Relaxed structures: TaWIr6

One point defect at a time was put into TaWIr6: Ir-on-Ta antisite; Ta-on-Ir antisite (site 1 of 2); Ir vacancy (site 2 of 2). The perfect cell has 32 atoms. Its lattice was held, and the atoms relaxed.

TaWIr6 (P4/mmm), relaxed in PBEsol:
{"group": "P4/mmm", "cell": {"a": 5.476, "c": 3.867}, "sites": [["Ir", "2f", 0, 0.5, 0], ["Ir", "4k", 0.2534, 0.2534, 0.5], ["Ta", "1a", 0, 0, 0], ["W", "1c", 0.5, 0.5, 0]]}

A neutral Ir-on-Ta antisite in TaWIr6 (P4/mmm), 32-atom cell, relaxed in r2SCAN:
{"group": "I4/mmm", "cell": {"a": 7.773, "c": 15.522}, "sites": [["Ir", "2a", 0, 0, 0], ["Ir", "8f", 0.25, 0.25, 0.25], ["Ir", "8h", 0.2487, 0.2487, 0], ["Ir", "16n", 0, 0.2526, 0.3756], ["Ir", "16n", 0, 0.2539, 0.1254], ["Ta", "2b", 0, 0, 0.5], ["Ta", "4e", 0, 0, 0.2502], ["W", "4c", 0, 0.5, 0], ["W", "4d", 0, 0.5, 0.25]]}

A neutral Ir-on-Ta antisite in TaWIr6 (P4/mmm), 32-atom cell, relaxed in PBEsol:
{"group": "I4/mmm", "cell": {"a": 7.744, "c": 15.469}, "sites": [["Ir", "2a", 0, 0, 0], ["Ir", "8f", 0.25, 0.25, 0.25], ["Ir", "8h", 0.2485, 0.2485, 0], ["Ir", "16n", 0, 0.2525, 0.3756], ["Ir", "16n", 0, 0.2533, 0.1253], ["Ta", "2b", 0, 0, 0.5], ["Ta", "4e", 0, 0, 0.2503], ["W", "4c", 0, 0.5, 0], ["W", "4d", 0, 0.5, 0.25]]}

A neutral Ta-on-Ir antisite (site 1 of 2) in TaWIr6 (P4/mmm), 32-atom cell, relaxed in r2SCAN:
{"group": "Fmmm", "cell": {"a": 10.993, "b": 10.993, "c": 15.522}, "sites": [["Ir", "4b", 0, 0, 0.5], ["Ir", "8e", 0.25, 0.25, 0], ["Ir", "8f", 0.25, 0.25, 0.25], ["Ir", "8i", 0, 0, 0.2494], ["Ir", "32p", 0.1234, 0.127, 0.3739], ["Ir", "32p", 0.1246, 0.1275, 0.1244], ["Ta", "4a", 0, 0, 0], ["Ta", "8d", 0.25, 0, 0.25], ["Ta", "8g", 0.2442, 0, 0.5], ["W", "8c", 0, 0.25, 0.25], ["W", "8h", 0, 0.2476, 0.5]]}

A neutral Ta-on-Ir antisite (site 1 of 2) in TaWIr6 (P4/mmm), 32-atom cell, relaxed in PBEsol:
{"group": "Fmmm", "cell": {"a": 10.951, "b": 10.951, "c": 15.469}, "sites": [["Ir", "4b", 0, 0, 0.5], ["Ir", "8e", 0.25, 0.25, 0], ["Ir", "8f", 0.25, 0.25, 0.25], ["Ir", "8i", 0, 0, 0.2494], ["Ir", "32p", 0.1235, 0.1268, 0.3739], ["Ir", "32p", 0.1246, 0.1274, 0.1245], ["Ta", "4a", 0, 0, 0], ["Ta", "8d", 0.25, 0, 0.25], ["Ta", "8g", 0.2446, 0, 0.5], ["W", "8c", 0, 0.25, 0.25], ["W", "8h", 0, 0.2476, 0.5]]}

A neutral Ir vacancy (site 2 of 2) in TaWIr6 (P4/mmm), 32-atom cell, relaxed in r2SCAN:
{"group": "Imm2", "cell": {"a": 7.773, "b": 15.522, "c": 7.773}, "sites": [["Ir", "2a", 0, 0, 0.2506], ["Ir", "2a", 0, 0, 0.7467], ["Ir", "2b", 0, 0.5, 0.7474], ["Ir", "4c", 0.2431, 0, 0.4995], ["Ir", "4c", 0.2443, 0.5, 0.499], ["Ir", "4d", 0, 0.252, 0.2537], ["Ir", "4d", 0, 0.253, 0.745], ["Ir", "8e", 0.2479, 0.25, 0.5003], ["Ir", "8e", 0.2491, 0.1253, 0.2505], ["Ir", "8e", 0.2496, 0.1248, 0.7503], ["Ta", "4d", 0, 0.1256, 0.0012], ["Ta", "4d", 0, 0.3807, 0.0103], ["W", "4d", 0, 0.1264, 0.4985], ["W", "4d", 0, 0.379, 0.4915]]}

A neutral Ir vacancy (site 2 of 2) in TaWIr6 (P4/mmm), 32-atom cell, relaxed in PBEsol:
{"group": "Imm2", "cell": {"a": 7.744, "b": 15.469, "c": 7.744}, "sites": [["Ir", "2a", 0, 0, 0.2507], ["Ir", "2a", 0, 0, 0.7468], ["Ir", "2b", 0, 0.5, 0.7472], ["Ir", "4c", 0.2433, 0, 0.4995], ["Ir", "4c", 0.2448, 0.5, 0.4988], ["Ir", "4d", 0, 0.2519, 0.2533], ["Ir", "4d", 0, 0.2529, 0.7454], ["Ir", "8e", 0.2479, 0.25, 0.5002], ["Ir", "8e", 0.2494, 0.1252, 0.2505], ["Ir", "8e", 0.2494, 0.1248, 0.7503], ["Ta", "4d", 0, 0.1255, 0.0011], ["Ta", "4d", 0, 0.3806, 0.01], ["W", "4d", 0, 0.1263, 0.4986], ["W", "4d", 0, 0.3786, 0.4921]]}
